Relaxed structures: MgAg

In MgAg, every Ag atom was replaced by Li, Au or Hg. Each began in the structure of MgAg, and the atoms and the lattice relaxed within its symmetry.

MgLi (R-3m), relaxed in PBEsol (GPAW):
{"group": "R-3m", "cell": {"a": 3.084, "c": 15.213}, "sites": [["Li", "3b", 0, 0, 0.5], ["Mg", "3a", 0, 0, 0]]}

MgAu (R-3m), unstable to distortion according to a learned potential, relaxed in PBEsol (GPAW):
{"group": "R-3m", "cell": {"a": 3.195, "c": 12.549}, "sites": [["Au", "3b", 0, 0, 0.5], ["Mg", "3a", 0, 0, 0]]}

MgHg (R-3m), relaxed in PBEsol (GPAW) (doubtful):
{"group": "R-3m", "cell": {"a": 3.323, "c": 13.492}, "sites": [["Hg", "3b", 0, 0, 0.5], ["Mg", "3a", 0, 0, 0]]}

MgLi (R-3m), held on the lattice of MgAg, relaxed in PBEsol (GPAW):
{"group": "R-3m", "cell": {"a": 3.012, "c": 13.796}, "sites": [["Li", "3b", 0, 0, 0.5], ["Mg", "3a", 0, 0, 0]]}
